Relaxed structures: Au7Ag5

In Au7Ag5, one Ag atom in 15 (next to 5 Ag and 7 Au) was replaced by Zn, Pt or Pb. All runs used one cell of 36 atoms, in which the atoms and the lattice relaxed.

Zn substituting for Ag (next to 5 Ag and 7 Au) in Au7Ag5 (C2/m), 1 in 15, relaxed in r2SCAN:
36
Lattice="7.533 4.3746 -0.0037 7.5492 -4.3462 -0.0575 0.8264 4.4205 -9.4624" pbc="T T T"
Au 10.891 1.547 -9.51
Au 13.391 2.993 -9.512
Ag 5.855 4.438 -9.474
Au 7.524 1.511 -7.122
Au 12.556 1.551 -7.092
Au 5.01 2.978 -7.097
Au 10.068 2.969 -7.077
Au 15.072 2.982 -7.148
Ag 2.498 4.407 -7.11
Ag 7.538 4.413 -7.115
Ag 12.543 4.439 -7.139
Au 10.031 5.879 -7.111
Au 6.641 0.002 -4.785
Au 11.729 0.087 -4.79
Ag 4.185 1.476 -4.751
Ag 9.186 1.475 -4.776
Ag 6.694 2.944 -4.751
Zn 11.724 2.911 -4.773
Ag 1.671 2.935 -4.733
Au 9.268 4.367 -4.739
Ag 6.717 5.83 -4.73
Au 5.846 -1.428 -2.464
Au 10.897 1.519 -2.471
Au 10.904 -1.4 -2.445
Ag 3.366 0.032 -2.384
Ag 8.371 0.025 -2.408
Au 0.846 1.469 -2.38
Au 5.872 1.482 -2.395
Au 8.375 2.94 -2.397
Ag 5.862 4.384 -2.356
Ag 7.549 -4.34 -0.057
Au 5.029 -2.882 -0.049
Au 2.523 -1.447 -0.029
Au 7.544 -1.441 -0.04
Ag 10.054 0.027 -0.05
Au 7.538 1.471 -0.022

Zn substituting for Ag (next to 5 Ag and 7 Au) in Au7Ag5 (C2/m), 1 in 15, relaxed in PBEsol:
36
Lattice="7.4384 4.3245 0.0034 7.4544 -4.2965 -0.0498 0.807 4.3701 -9.3734" pbc="T T T"
Au 10.744 1.526 -9.415
Au 13.216 2.958 -9.412
Ag 5.771 4.384 -9.382
Au 7.424 1.494 -7.05
Au 14.875 2.948 -7.068
Ag 12.379 4.383 -7.055
Au 12.389 1.526 -7.026
Au 4.94 2.939 -7.028
Au 9.927 2.936 -7.014
Ag 2.459 4.357 -7.039
Ag 7.431 4.365 -7.04
Au 9.9 5.81 -7.037
Au 6.566 0.011 -4.73
Au 11.577 0.08 -4.735
Ag 4.128 1.456 -4.703
Ag 9.078 1.466 -4.722
Ag 1.645 2.904 -4.688
Ag 6.606 2.913 -4.7
Zn 11.572 2.892 -4.717
Au 9.134 4.326 -4.69
Ag 6.616 5.772 -4.68
Au 5.778 -1.411 -2.423
Ag 3.321 0.026 -2.365
Ag 8.269 0.027 -2.379
Au 0.832 1.452 -2.355
Au 5.795 1.463 -2.365
Au 10.759 1.494 -2.425
Au 3.31 2.908 -2.359
Au 8.268 2.907 -2.366
Ag 5.786 4.334 -2.331
Ag 7.454 -4.292 -0.05
Au 4.966 -2.854 -0.04
Au 2.489 -1.431 -0.026
Au 7.449 -1.423 -0.032
Ag 9.928 0.024 -0.037
Au 7.444 1.453 -0.014

Pt substituting for Ag (next to 5 Ag and 7 Au) in Au7Ag5 (C2/m), 1 in 15, relaxed in r2SCAN:
36
Lattice="7.5162 4.3632 0.0193 7.5323 -4.3351 -0.0344 0.7955 4.4095 -9.5064" pbc="T T T"
Au 5.813 1.523 -9.522
Au 13.337 2.983 -9.517
Ag 5.809 4.424 -9.5
Au 7.491 1.503 -7.127
Au 12.514 1.525 -7.118
Au 4.977 2.958 -7.114
Au 10.013 2.966 -7.118
Au 15.026 2.976 -7.137
Ag 2.475 4.401 -7.135
Ag 7.494 4.405 -7.126
Ag 12.497 4.413 -7.122
Au 9.989 5.867 -7.117
Au 6.656 0.028 -4.775
Au 11.688 0.06 -4.778
Ag 4.161 1.471 -4.762
Ag 9.173 1.489 -4.769
Ag 1.652 2.933 -4.756
Pt 11.683 2.94 -4.76
Ag 6.665 2.942 -4.749
Au 9.188 4.382 -4.746
Ag 6.666 5.834 -4.735
Au 5.837 -1.42 -2.422
Ag 3.347 0.017 -2.4
Ag 8.35 0.028 -2.395
Ag 13.369 0.042 -2.386
Au 0.832 1.461 -2.396
Au 5.849 1.481 -2.386
Au 10.857 1.493 -2.419
Au 3.34 2.926 -2.391
Au 8.339 2.934 -2.383
Ag 7.532 -4.33 -0.034
Au 7.527 -1.441 -0.017
Ag 10.035 0.024 -0.022
Au 2.51 1.458 -0.001
Au 7.522 1.465 0.001
Au 10.028 2.918 -0.004

Pt substituting for Ag (next to 5 Ag and 7 Au) in Au7Ag5 (C2/m), 1 in 15, relaxed in PBEsol:
36
Lattice="7.4404 4.3186 0.0244 7.4564 -4.2908 -0.0288 0.7808 4.3643 -9.3829" pbc="T T T"
Au 5.748 1.506 -9.397
Au 13.197 2.953 -9.387
Ag 5.745 4.378 -9.375
Ag 9.899 0.064 -7.066
Au 7.41 1.488 -7.034
Au 12.381 1.509 -7.024
Au 4.922 2.928 -7.024
Au 9.904 2.935 -7.023
Au 14.866 2.945 -7.036
Ag 7.411 4.361 -7.028
Ag 12.366 4.368 -7.023
Au 9.884 5.805 -7.019
Au 6.586 0.029 -4.708
Au 11.567 0.059 -4.708
Ag 4.116 1.459 -4.697
Ag 9.077 1.474 -4.701
Ag 1.632 2.903 -4.692
Ag 6.595 2.912 -4.684
Pt 11.562 2.911 -4.69
Au 9.092 4.339 -4.679
Ag 6.595 5.774 -4.669
Au 5.779 -1.406 -2.381
Ag 3.312 0.018 -2.365
Ag 8.267 0.028 -2.359
Ag 13.235 0.041 -2.35
Au 0.822 1.447 -2.36
Au 5.788 1.464 -2.35
Au 10.748 1.477 -2.374
Au 3.304 2.896 -2.353
Au 8.257 2.903 -2.345
Ag 7.456 -4.286 -0.029
Au 7.451 -1.424 -0.011
Ag 9.933 0.023 -0.013
Au 2.484 1.442 0.003
Au 7.446 1.45 0.007
Au 9.927 2.888 0.006

Pb substituting for Ag (next to 5 Ag and 7 Au) in Au7Ag5 (C2/m), 1 in 15, relaxed in r2SCAN:
36
Lattice="7.6243 4.4053 -0.0246 7.6406 -4.3763 -0.0789 0.8627 4.4511 -9.4802" pbc="T T T"
Au 11.045 1.549 -9.549
Ag 11.027 4.465 -9.542
Au 11.026 7.392 -9.515
Ag 12.742 4.499 -7.26
Ag 10.188 0.066 -7.194
Au 7.634 1.518 -7.171
Au 10.132 2.993 -7.21
Au 15.273 3.007 -7.202
Ag 7.64 4.448 -7.165
Au 5.127 5.876 -7.164
Au 5.092 2.987 -7.141
Au 10.174 5.919 -7.14
Ag 9.344 -1.415 -4.817
Au 6.831 0.059 -4.807
Ag 9.282 1.474 -4.802
Ag 4.249 1.55 -4.77
Ag 6.789 2.971 -4.784
Pb 11.879 2.978 -4.813
Au 4.244 4.39 -4.753
Au 9.297 4.454 -4.776
Ag 6.841 5.86 -4.764
Au 6.001 -1.435 -2.392
Ag 8.487 0.029 -2.419
Au 0.864 1.476 -2.37
Au 5.949 1.491 -2.425
Au 10.995 1.467 -2.402
Au 3.4 2.954 -2.382
Au 8.484 2.965 -2.424
Ag 5.94 4.419 -2.39
Ag 3.385 0.061 -2.324
Au 7.635 -1.458 -0.061
Au 12.718 1.494 -0.096
Ag 5.101 0.004 -0.042
Au 7.63 1.489 -0.043
Au 5.091 2.932 -0.033
Ag 7.624 4.401 -0.025

Pb substituting for Ag (next to 5 Ag and 7 Au) in Au7Ag5 (C2/m), 1 in 15, relaxed in PBEsol:
36
Lattice="7.529 4.3568 -0.0184 7.5452 -4.3282 -0.0721 0.8445 4.4022 -9.3817" pbc="T T T"
Au 10.897 1.532 -9.444
Au 3.352 2.956 -9.39
Ag 10.883 4.415 -9.433
Ag 12.576 4.445 -7.168
Ag 10.054 0.064 -7.11
Au 7.535 1.502 -7.092
Au 5.024 2.952 -7.065
Au 10.006 2.96 -7.124
Au 15.076 2.972 -7.118
Ag 7.538 4.399 -7.084
Au 5.051 5.812 -7.088
Au 10.041 5.854 -7.06
Ag 9.223 -1.399 -4.76
Au 6.742 0.059 -4.751
Pb 11.727 2.949 -4.754
Ag 4.192 1.527 -4.718
Ag 9.17 1.462 -4.744
Ag 6.701 2.939 -4.73
Au 4.187 4.341 -4.7
Au 9.177 4.406 -4.721
Ag 6.744 5.8 -4.711
Au 5.918 -1.419 -2.366
Ag 8.381 0.029 -2.388
Au 5.873 1.475 -2.394
Au 10.862 1.451 -2.367
Au 3.355 2.92 -2.353
Au 8.377 2.931 -2.39
Ag 5.864 4.37 -2.362
Ag 3.342 0.055 -2.304
Au 0.849 1.461 -2.344
Au 5.033 -2.879 -0.064
Au 7.54 -1.439 -0.054
Ag 5.036 0.003 -0.04
Au 7.534 1.469 -0.036
Au 5.027 2.901 -0.029
Ag 7.529 4.353 -0.018
